Relaxed structures: MgPtO3

In MgPtO3, one Mg atom in 8 was replaced by Cu, Zn or In. All runs used one cell of 40 atoms, in which the atoms and the lattice relaxed.

MgPtO3 (R3c), relaxed in PBEsol (VASP):
{"group": "R3c", "cell": {"a": 5.151, "c": 13.686}, "sites": [["Mg", "6a", 0, 0, 0.0006], ["O", "18b", 0.0058, 0.303, 0.394], ["Pt", "6a", 0, 0, 0.297]]}

MgPtO3 (R3c), relaxed in SCAN (VASP):
{"group": "R3c", "cell": {"a": 5.129, "c": 13.688}, "sites": [["Mg", "6a", 0, 0, 0.0001], ["O", "18b", 0.0045, 0.3035, 0.3939], ["Pt", "6a", 0, 0, 0.2976]]}

Cu substituting for Mg in MgPtO3 (R3c), 1 in 8, spin-polarized, relaxed in r2SCAN (VASP):
{"group": "R3", "cell": {"a": 10.31, "c": 13.731}, "sites": [["Cu", "3a", 0, 0, 0.9979], ["Mg", "3a", 0, 0, 0.5002], ["Mg", "9b", 0.0006, 0.5005, 0.5], ["Mg", "9b", 0.1666, 0.3334, 0.3335], ["O", "9b", 0.0013, 0.3506, 0.6057], ["O", "9b", 0.0015, 0.6509, 0.106], ["O", "9b", 0.0016, 0.8503, 0.6059], ["O", "9b", 0.0028, 0.1531, 0.1068], ["O", "9b", 0.0141, 0.8312, 0.9401], ["O", "9b", 0.0155, 0.1835, 0.4388], ["O", "9b", 0.1679, 0.6837, 0.9387], ["O", "9b", 0.1683, 0.4848, 0.4392], ["Pt", "3a", 0, 0, 0.2024], ["Pt", "3a", 0, 0, 0.7027], ["Pt", "9b", 0.1664, 0.3334, 0.5361], ["Pt", "9b", 0.1666, 0.8327, 0.036]]}

Cu substituting for Mg in MgPtO3 (R3c), 1 in 8, spin-polarized, relaxed in PBEsol (VASP):
{"group": "R3", "cell": {"a": 10.31, "c": 13.664}, "sites": [["Cu", "3a", 0, 0, 0.9973], ["Mg", "3a", 0, 0, 0.4994], ["Mg", "9b", 0.0009, 0.5006, 0.499], ["Mg", "9b", 0.1666, 0.3334, 0.3327], ["O", "9b", 0.0026, 0.3517, 0.6058], ["O", "9b", 0.0028, 0.6511, 0.1062], ["O", "9b", 0.003, 0.8514, 0.6061], ["O", "9b", 0.0042, 0.1532, 0.1068], ["O", "9b", 0.0138, 0.8306, 0.9404], ["O", "9b", 0.0154, 0.1846, 0.439], ["O", "9b", 0.1692, 0.6849, 0.9388], ["O", "9b", 0.1696, 0.4849, 0.4393], ["Pt", "3a", 0, 0, 0.2028], ["Pt", "3a", 0, 0, 0.7031], ["Pt", "9b", 0.1665, 0.3336, 0.5367], ["Pt", "9b", 0.1666, 0.8328, 0.0364]]}

Zn substituting for Mg in MgPtO3 (R3c), 1 in 8, relaxed in r2SCAN (VASP):
{"group": "R3", "cell": {"a": 10.322, "c": 13.718}, "sites": [["Mg", "3a", 0, 0, 0.5005], ["Mg", "9b", 0.0003, 0.5002, 0.0001], ["Mg", "9b", 0.167, 0.8329, 0.8333], ["O", "9b", 0.0015, 0.3503, 0.6062], ["O", "9b", 0.0016, 0.8505, 0.6062], ["O", "9b", 0.0021, 0.6511, 0.1062], ["O", "9b", 0.0028, 0.1531, 0.1066], ["O", "9b", 0.0152, 0.1834, 0.4394], ["O", "9b", 0.0156, 0.8293, 0.9393], ["O", "9b", 0.1683, 0.4847, 0.4398], ["O", "9b", 0.1687, 0.6836, 0.939], ["Pt", "3a", 0, 0, 0.2018], ["Pt", "3a", 0, 0, 0.7032], ["Pt", "9b", 0.0007, 0.5, 0.2029], ["Pt", "9b", 0.167, 0.8328, 0.0365], ["Zn", "3a", 0, 0, 0.9915]]}

Zn substituting for Mg in MgPtO3 (R3c), 1 in 8, relaxed in PBEsol (VASP):
{"group": "R3", "cell": {"a": 10.321, "c": 13.655}, "sites": [["Mg", "3a", 0, 0, 0.4996], ["Mg", "9b", 0.0002, 0.5002, 0.9992], ["Mg", "9b", 0.167, 0.833, 0.8324], ["O", "9b", 0.0027, 0.3515, 0.6063], ["O", "9b", 0.003, 0.8516, 0.6064], ["O", "9b", 0.0033, 0.6513, 0.1063], ["O", "9b", 0.0041, 0.153, 0.1066], ["O", "9b", 0.0152, 0.1846, 0.4395], ["O", "9b", 0.0154, 0.8286, 0.9396], ["O", "9b", 0.1695, 0.4847, 0.4398], ["O", "9b", 0.1699, 0.6848, 0.9392], ["Pt", "3a", 0, 0, 0.2024], ["Pt", "3a", 0, 0, 0.7036], ["Pt", "9b", 0.0005, 0.4999, 0.2034], ["Pt", "9b", 0.167, 0.8329, 0.0369], ["Zn", "3a", 0, 0, 0.9913]]}

In substituting for Mg in MgPtO3 (R3c), 1 in 8, spin-polarized, relaxed in r2SCAN (VASP):
{"group": "R3", "cell": {"a": 10.394, "c": 13.828}, "sites": [["In", "3a", 0, 0, 0.9931], ["Mg", "3a", 0, 0, 0.5014], ["Mg", "9b", 0.167, 0.8321, 0.8329], ["Mg", "9b", 0.1672, 0.3347, 0.3335], ["O", "9b", 0.0016, 0.8512, 0.6061], ["O", "9b", 0.0037, 0.6512, 0.1064], ["O", "9b", 0.0052, 0.155, 0.1075], ["O", "9b", 0.0159, 0.8223, 0.9384], ["O", "9b", 0.0163, 0.1823, 0.4388], ["O", "9b", 0.0167, 0.3336, 0.9387], ["O", "9b", 0.1681, 0.4849, 0.4403], ["O", "9b", 0.1692, 0.6826, 0.9398], ["Pt", "3a", 0, 0, 0.2048], ["Pt", "3a", 0, 0, 0.7027], ["Pt", "9b", 0.0032, 0.5004, 0.2017], ["Pt", "9b", 0.1694, 0.339, 0.0365]]}

In substituting for Mg in MgPtO3 (R3c), 1 in 8, spin-polarized, relaxed in PBEsol (VASP):
{"group": "R3", "cell": {"a": 10.393, "c": 13.759}, "sites": [["In", "3a", 0, 0, 0.9919], ["Mg", "3a", 0, 0, 0.5006], ["Mg", "9b", 0.167, 0.8322, 0.8319], ["Mg", "9b", 0.1672, 0.3347, 0.3327], ["O", "9b", 0.001, 0.351, 0.6054], ["O", "9b", 0.003, 0.8523, 0.6063], ["O", "9b", 0.0049, 0.6513, 0.1066], ["O", "9b", 0.0067, 0.1551, 0.1075], ["O", "9b", 0.0157, 0.8212, 0.9386], ["O", "9b", 0.0161, 0.1834, 0.439], ["O", "9b", 0.1693, 0.485, 0.4405], ["O", "9b", 0.1705, 0.6839, 0.9399], ["Pt", "3a", 0, 0, 0.2051], ["Pt", "3a", 0, 0, 0.7033], ["Pt", "9b", 0.0032, 0.5003, 0.2023], ["Pt", "9b", 0.1693, 0.3387, 0.0369]]}

In substituting for Mg in MgPtO3 (R3c), 1 in 8, spin-polarized, relaxed in SCAN (VASP):
{"group": "R3", "cell": {"a": 10.353, "c": 13.768}, "sites": [["In", "3a", 0, 0, 0.9921], ["Mg", "3a", 0, 0, 0.5011], ["Mg", "9b", 0.167, 0.8321, 0.8325], ["Mg", "9b", 0.1672, 0.3347, 0.3332], ["O", "9b", 0.0003, 0.3501, 0.6056], ["O", "9b", 0.0023, 0.8515, 0.6064], ["O", "9b", 0.0045, 0.6516, 0.1067], ["O", "9b", 0.0058, 0.1553, 0.1075], ["O", "9b", 0.0157, 0.8215, 0.9385], ["O", "9b", 0.0158, 0.1825, 0.4391], ["O", "9b", 0.1687, 0.4852, 0.4406], ["O", "9b", 0.17, 0.6829, 0.94], ["Pt", "3a", 0, 0, 0.2045], ["Pt", "3a", 0, 0, 0.7026], ["Pt", "9b", 0.0033, 0.5004, 0.2016], ["Pt", "9b", 0.1694, 0.3391, 0.0363]]}
